Relaxed structures: Zr3WRu2Si3

Films of Zr3WRu2Si3 with (010) faces were cut to different thicknesses. Each has the bulk's composition, and bare surfaces. Indices refer to the conventional cell of the ordered crystal (Amm2). On the hexagonal axes of the simpler crystal in which Ru and W aren't told apart, (010) is of the type {10-10}. The in-plane lattice was held at the bulk's, and all atoms relaxed.

The (010) surface of Zr3WRu2Si3 (Amm2), 5.9 Å film, relaxed in PBE (VASP):
9
Lattice="6.9689 0 0 0 3.5357 0 0 0 17.8237" pbc="T T F"
Zr 2.063 1.768 6.661
Si 6.88 0 6.849
Ru 4.391 0 7.47
W 1.744 0 8.912
Si 3.609 1.768 8.912
Zr 6.309 1.768 8.912
Ru 4.391 0 10.354
Si 6.88 0 10.975
Zr 2.063 1.768 11.163

The (010) surface of Zr3WRu2Si3 (Amm2), 11.9 Å film, relaxed in PBE (VASP):
18
Lattice="6.9689 0 0 0 3.5357 0 0 0 23.7688" pbc="T T F"
Zr 2.072 1.768 6.644
Si 6.882 0 6.867
Ru 4.375 0 7.488
W 1.739 0 8.898
Si 3.584 1.768 8.92
Zr 6.336 1.768 8.938
Ru 4.35 0 10.401
Si 6.956 0 10.917
Zr 2.035 1.768 11.311
Zr 5.519 1.768 12.458
Si 3.471 0 12.852
Ru 0.866 0 13.368
Si 0.1 1.768 14.849
Zr 2.852 1.768 14.831
W 5.224 0 14.871
Ru 0.89 0 16.281
Si 3.397 0 16.902
Zr 5.556 1.768 17.125

The (010) surface of Zr3WRu2Si3 (Amm2), 17.8 Å film, relaxed in PBE (VASP):
27
Lattice="6.9689 0 0 0 3.5357 0 0 0 29.7139" pbc="T T F"
Zr 2.067 1.768 6.644
Si 6.879 0 6.872
Ru 4.376 0 7.488
W 1.74 0 8.897
Si 3.586 1.768 8.916
Zr 6.337 1.768 8.944
Ru 4.345 0 10.401
Si 6.964 0 10.921
Zr 2.045 1.768 11.314
Zr 5.516 1.768 12.45
Si 3.469 0 12.864
Ru 0.872 0 13.378
W 5.232 0 14.857
Si 0.06 1.768 14.857
Zr 2.852 1.768 14.857
Ru 0.872 0 16.336
Si 3.469 0 16.85
Zr 5.516 1.768 17.264
Zr 2.045 1.768 18.399
Si 6.964 0 18.793
Ru 4.345 0 19.313
W 1.74 0 20.817
Si 3.586 1.768 20.798
Zr 6.337 1.768 20.77
Ru 4.376 0 22.226
Si 6.879 0 22.842
Zr 2.067 1.768 23.07
